Relaxed structures: Zr2CN

Films of Zr2CN with (11-20) faces were cut to different thicknesses. Each has the bulk's composition, and bare surfaces. Indices refer to the conventional cell of the ordered crystal (R-3m). On the cubic axes of the simpler crystal in which C and N aren't told apart, (11-20) is of the type {110}. The in-plane lattice was held at the bulk's, and all atoms relaxed.

The (11-20) surface of Zr2CN (R-3m), 4.9 Å film, relaxed in PBEsol (VASP):
12
Lattice="5.6568 -0.0012 0 -1.8817 5.3302 0 0 0 16.2628" pbc="T T F"
C 2.828 -0.001 6.486
Zr 0.879 1.362 6.62
N -0.941 2.665 6.646
Zr 2.896 3.967 6.62
N 0 0 8.131
Zr 3.753 1.309 8.131
C 1.888 2.665 8.131
Zr 0.023 4.02 8.131
Zr 0.879 1.362 9.643
N -0.941 2.665 9.617
Zr 2.896 3.967 9.643
C 2.828 -0.001 9.777

The (11-20) surface of Zr2CN (R-3m), 6.5 Å film, relaxed in PBEsol (VASP):
16
Lattice="5.6568 -0.0012 0 -1.8817 5.3302 0 0 0 17.8941" pbc="T T F"
C 2.828 -0.001 6.547
Zr 0.9 1.334 6.648
Zr 2.875 3.995 6.648
N -0.941 2.665 6.656
Zr 3.762 1.326 8.039
C 1.888 2.665 8.036
Zr 0.013 4.003 8.039
N 0 0 8.053
N -0.941 2.665 9.841
C 2.828 -0.001 9.858
Zr 0.953 1.338 9.855
Zr 2.822 3.991 9.855
N 0 0 11.238
Zr 3.815 1.329 11.246
Zr -0.04 4 11.246
C 1.888 2.665 11.348

The (11-20) surface of Zr2CN (R-3m), 8.2 Å film, relaxed in PBEsol (VASP):
20
Lattice="5.6568 -0.0012 0 -1.8817 5.3302 0 0 0 19.5255" pbc="T T F"
C 2.828 -0.001 6.524
Zr 0.895 1.349 6.642
Zr 2.88 3.98 6.642
N -0.941 2.665 6.666
N 0 0 8.068
Zr 3.756 1.315 8.079
C 1.888 2.665 8.07
Zr 0.019 4.014 8.079
C 2.828 -0.001 9.763
Zr 0.945 1.334 9.763
N -0.941 2.665 9.763
Zr 2.83 3.995 9.763
Zr 3.756 1.315 11.446
Zr 0.019 4.014 11.446
N 0 0 11.458
C 1.888 2.665 11.456
Zr 0.895 1.349 12.883
N -0.941 2.665 12.859
Zr 2.88 3.98 12.883
C 2.828 -0.001 13.001

The (11-20) surface of Zr2CN (R-3m), 9.8 Å film, relaxed in PBEsol (VASP):
24
Lattice="5.6568 -0.0012 0 -1.8817 5.3302 0 0 0 21.1569" pbc="T T F"
C 2.828 -0.001 6.524
Zr 0.897 1.346 6.618
Zr 2.878 3.983 6.618
N -0.941 2.665 6.67
N 0 0 8.067
Zr 3.757 1.313 8.071
C 1.888 2.665 8.072
Zr 0.018 4.016 8.071
C 2.828 -0.001 9.775
Zr 0.95 1.339 9.773
N -0.941 2.665 9.78
Zr 2.826 3.99 9.773
N 0 0 11.377
Zr 3.766 1.325 11.383
C 1.888 2.665 11.381
Zr 0.009 4.004 11.383
C 2.828 -0.001 13.085
Zr 0.959 1.351 13.086
N -0.941 2.665 13.09
Zr 2.816 3.978 13.086
N 0 0 14.487
Zr 3.819 1.318 14.539
Zr -0.044 4.011 14.539
C 1.888 2.665 14.633
